Magnetic moments of CuV2O4 (P-1)

The starting structure is that of LiMn2O4 (Fd-3m), with Mn replaced by V, and Li replaced by Cu.

VASP relaxed the atoms and the lattice in PBE+U, with PBE PAW potentials (O, V_pv, Cu), a 520 eV cutoff, Gaussian smearing of 0.05 eV, U = 3.25 eV on V d and 5×5×5 k-points along the computed cell's own vectors. r2SCAN was run once at that geometry, with no U, from the same starting spins. The spins are collinear and spin–orbit coupling is left out, so no moment has an orbital part. An atom's moment is the part within a sphere round it, so the atoms' moments needn't add up to the cell's. In a test, such moments on V to Ni lay typically 0.2 to 0.4 μB from measured ordered moments. In a test, a search of spin orders like the one below ended with antiparallel spins for three in four known antiferromagnets, and with parallel ones for seven in eight ferromagnets.

Computing times, on virtual CPUs of a shared Intel Xeon server
Method | k-points | Work | Runs | Total CPU time
PBE+U (VASP) | 5×5×5 | 1 cell of 14 atoms, relaxed | 30 | 34 h
r2SCAN (VASP) | 5×5×5 | 1 cell of 14 atoms, fixed geometry | 1 | 2.3 h
A total includes any relaxation, mostly from another method's geometry, and further runs for band edges, spin states, other properties or references, whose cells and meshes can differ.

The relaxed crystal lies within 0.1 Å of the higher symmetry C2/m. In a test of crystals so near a higher symmetry, about one in twenty had stopped over 1 meV per atom short of its minimum. In a metal, r2SCAN tends to overstate moments. The PBE+U formation energy is against the pure elements, each relaxed by the same method but with no U on V. It includes the fitted corrections of Wang et al. (2021) that the Materials Project uses: −0.687 eV for each O and −1.700 eV for each V. In a test on known compounds, such values lay typically 0.05 eV per atom from measured enthalpies, and over 0.18 in one case of ten. It doesn't show whether the crystal is stable against other compounds.

The crystal is triclinic, P-1 (No. 2), with a = 5.964 Å, b = 6.015 Å, c = 6.018 Å, α = 119.4°, β = 91.4°, γ = 118.6°. These and the sites are of the conventional cell, and the computed one has 14 atoms.

Element | Site | Position | Spin moment in PBE+U (μB) | Spin moment in r2SCAN (μB)
O | 2i | 0.2268, 0.4688, 0.2571 | −0.02 | −0.04
O | 2i | 0.7867, 0.0359, 0.2669 | −0.04 | −0.04
O | 2i | 0.2385, 0.0285, 0.2663 | −0.09 | −0.07
O | 2i | 0.2317, 0.4825, 0.7122 | −0.05 | −0.05
V | 1b | 0, 0, 1/2 | 1.85 | 1.74
V | 1h | 1/2, 1/2, 1/2 | 1.84 | 1.73
V | 1g | 0, 1/2, 1/2 | 1.20 | 1.34
V | 1a | 0, 0, 0 | 1.74 | 1.64
Cu | 2i | 0.3760, 0.7559, 0.1289 | −0.29 | −0.26

Net spin moment of the 14-atom cell: PBE+U gives 6.00 μB, r2SCAN gives 6.00 μB
Formation energy: PBE+U gives −2.075 eV/atom
Volume: PBE+U gives 11.09 Å³ per atom

In PBE+U the state given has parallel spins, and no gap or one of under 0.1 eV. Its spins started with sizes of 3 μB on V and 1 μB on Cu. The crystal was first relaxed from a start with parallel spins, and two other patterns of signs were then tried at that geometry. The first state was taken further. The nearest other had antiparallel spins that cancel, and lay 36 meV per atom of V above it. An order that wasn't tried may lie lower. While the symmetry was kept, the lowest of these states had partly filled d levels and no gap. So it was relaxed again with no symmetry, which lets the d orbitals fill otherwise. That lowered it by 44 meV per atom, and gave the structure and values here. The orders weren't compared again. Any distortions of under 0.02 Å were then averaged out. The crystal started in the space group Fd-3m and ended in P-1. That change may belong to this one state at 0 K, and need not be seen in a sample.